Relaxed structures: CdZnSnO4

In CdZnSnO4, every Sn atom was replaced by Si, Ge or W. Each began in the structure of CdZnSnO4, and the atoms and the lattice relaxed within its symmetry.

CdZnSnO4 (Pmc21), relaxed in PBEsol (VASP):
{"group": "Pmc2_1", "cell": {"a": 3.149, "b": 5.312, "c": 9.981}, "sites": [["Cd", "2b", 0.5, 0.2023, 0.8114], ["O", "2a", 0, 0.1051, 0.3104], ["O", "2a", 0, 0.4446, 0.684], ["O", "2b", 0.5, 0.0184, 0.5622], ["O", "2b", 0.5, 0.4969, 0.4586], ["Sn", "2a", 0, 0.2563, 0.5004], ["Zn", "2b", 0.5, 0.2974, 0.173]]}

CdZnGeO4 (Pmc21), held on the lattice of CdZnSnO4, relaxed in PBEsol (VASP):
{"group": "Pmc2_1", "cell": {"a": 3.149, "b": 5.313, "c": 9.977}, "sites": [["Cd", "2b", 0.5, 0.2083, 0.8086], ["Ge", "2a", 0, 0.2535, 0.5041], ["O", "2a", 0, 0.0783, 0.3492], ["O", "2a", 0, 0.4566, 0.6654], ["O", "2b", 0.5, 0.0501, 0.5848], ["O", "2b", 0.5, 0.4677, 0.454], ["Zn", "2b", 0.5, 0.3076, 0.1338]]}
